Relaxed structures: Si3C2Ge

Films of Si3C2Ge with (11-20) faces were cut to different thicknesses. Each has the bulk's composition, and bare surfaces. The in-plane lattice was held at the bulk's, and all atoms relaxed.

Si3C2Ge (P3m1), relaxed in PBEsol (VASP):
{"group": "P3m1", "cell": {"a": 3.267, "c": 8.893}, "sites": [["C", "1c", "2/3", "1/3", 0.1345], ["C", "1c", "2/3", "1/3", 0.9565], ["Ge", "1a", 0, 0, 0.8756], ["Si", "1a", 0, 0, 0.6074], ["Si", "1b", "1/3", "2/3", 0.2065], ["Si", "1b", "1/3", "2/3", 0.4695]]}

The (11-20) surface of Si3C2Ge (P3m1), 4.9 Å film, relaxed in PBEsol (VASP):
18
Lattice="8.8926 0 0 0 5.6582 0 0 0 16.2591" pbc="T T F"
Si 4.638 2.496 5.886
C 0.334 0.957 6.693
C 7.856 1.084 6.74
Si 3.635 4.453 6.74
Ge 1.182 4.806 6.66
Si 6.802 2.636 6.913
Si 7.04 0.048 8.13
Si 4.711 0.303 8.13
Ge 1.194 2.019 8.13
Si 3.567 2.353 8.13
C 0.278 3.794 8.13
C 7.68 3.885 8.13
Si 6.802 2.636 9.346
C 7.856 1.084 9.519
Si 3.635 4.453 9.519
C 0.334 0.957 9.566
Ge 1.182 4.806 9.6
Si 4.638 2.496 10.374

The (11-20) surface of Si3C2Ge (P3m1), 6.5 Å film, relaxed in PBEsol (VASP):
24
Lattice="8.8926 0 0 0 5.6582 0 0 0 17.8887" pbc="T T F"
Si 3.312 5.188 5.905
Ge 0.835 4.495 6.433
Si 4.786 3.389 6.489
Si 7.262 3.047 6.584
C 0.102 0.711 6.764
C 7.713 1.152 6.762
Si 3.675 1.587 7.624
Ge 1.237 1.789 8.032
Si 4.675 5.103 8.186
Si 7.049 5.649 8.153
C 0.449 3.668 8.256
C 7.814 3.827 8.26
C 0.449 0.839 9.632
C 7.814 0.998 9.629
Si 4.675 2.274 9.703
Si 7.049 2.82 9.735
Ge 1.237 4.618 9.856
Si 3.675 4.416 10.265
C 0.102 3.54 11.124
C 7.713 3.982 11.126
Si 7.262 0.218 11.304
Si 4.786 0.56 11.399
Ge 0.835 1.666 11.456
Si 3.312 2.359 11.983

The (11-20) surface of Si3C2Ge (P3m1), 8.1 Å film, relaxed in PBEsol (VASP):
30
Lattice="8.8926 0 0 0 5.6582 0 0 0 19.5182" pbc="T T F"
Si 3.274 5.168 5.732
Si 4.766 3.4 6.349
Ge 0.788 4.486 6.413
Si 7.25 3.062 6.578
C 0.084 0.685 6.848
C 7.712 1.192 6.804
Si 3.703 1.753 7.702
Si 4.718 5.274 7.898
Ge 1.218 1.796 8.088
Si 7.101 0.003 8.183
C 0.425 3.652 8.213
C 7.765 3.822 8.265
C 0.435 0.831 9.759
C 7.778 0.977 9.759
Si 4.628 2.487 9.759
Si 7.049 2.823 9.759
Ge 1.192 4.614 9.759
Si 3.587 4.553 9.759
Si 7.101 0.003 11.335
C 0.425 3.652 11.305
C 7.765 3.822 11.253
Ge 1.218 1.796 11.43
Si 4.718 5.274 11.62
Si 3.703 1.753 11.816
C 0.084 0.685 12.67
C 7.712 1.192 12.714
Si 7.25 3.062 12.941
Ge 0.788 4.486 13.105
Si 4.766 3.4 13.169
Si 3.274 5.168 13.786

The (11-20) surface of Si3C2Ge (P3m1), 9.8 Å film, relaxed in PBEsol (VASP):
36
Lattice="8.8926 0 0 0 5.6582 0 0 0 21.1478" pbc="T T F"
Si 3.243 5.157 5.627
Si 4.783 3.434 6.258
Ge 0.775 4.474 6.434
Si 7.269 3.07 6.611
C 0.096 0.688 6.838
C 7.721 1.191 6.83
Si 3.716 1.816 7.625
Si 4.688 5.334 7.79
Ge 1.214 1.802 8.076
Si 7.062 0.006 8.183
C 0.413 3.656 8.254
C 7.75 3.832 8.314
Si 4.657 2.585 9.624
C 0.414 0.842 9.738
Si 3.588 4.61 9.666
C 7.743 0.968 9.763
Si 7.059 2.827 9.803
Ge 1.174 4.629 9.789
Si 7.059 5.656 11.345
Ge 1.174 1.8 11.358
C 0.414 3.671 11.409
C 7.743 3.797 11.385
Si 3.588 1.78 11.482
Si 4.657 5.414 11.524
C 7.75 1.003 12.834
C 0.413 0.827 12.894
Si 7.062 2.835 12.965
Ge 1.214 4.631 13.072
Si 4.688 2.505 13.358
Si 3.716 4.645 13.523
C 0.096 3.517 14.31
C 7.721 4.021 14.318
Si 7.269 0.241 14.536
Ge 0.775 1.645 14.714
Si 4.783 0.605 14.89
Si 3.243 2.328 15.521
